Crystal record: B4N2PSb (Cm)

This crystal was derived from Ga4N2PSb (Cm; itself made from GaP by substitution) by replacing Ga by B.

Method
Structure relaxed by r2SCAN+rVV10 in the program VASP.

Computing times, on virtual CPUs of a shared Intel Xeon server
Method | k-points | One run
r2SCAN+rVV10 (VASP) | 11×11×6 | 3.5 min on 6 CPUs
One run is the wall time to compute the 8-atom cell from scratch, at fixed geometry with those k-points, plus any analysis of its bands, orbitals and charges, which differs between methods.

An atom moved by 1.3 Å as the cell relaxed, so its bonds may not be those that it was built with. The cell's proportions changed by 50% as it relaxed. The formation energy's elemental references include orthorhombic P. The density of states is a broadened average over interpolated bands, and can be 20% or more from the value at the Fermi level itself.

Properties
Formation energy (eV/atom): r2SCAN+rVV10 gives −0.055
Volume per atom (Å³): r2SCAN+rVV10 gives 11.39
Density of states at E_F (states/eV per atom): r2SCAN+rVV10 gives 0.12

It has no band gap in r2SCAN+rVV10.

Structure
{"space_group": "Cm (No. 8)", "abc_angstrom": [13.243, 2.678, 5.344], "angles": [90, 105.94, 90], "sites": [["N", "2a", 0.8549, 0, 0.0209], ["N", "2a", 0.1563, 0, 0.9888], ["P", "2a", 0.386, 0, 0.5415], ["B", "2a", 0.3344, 0, 0.8682], ["B", "2a", 0.1886, 0, 0.7578], ["B", "2a", 0.8221, 0, 0.2638], ["B", "2a", 0.6758, 0, 0.1303], ["Sb", "2a", 0.5818, 0, 0.4289]]}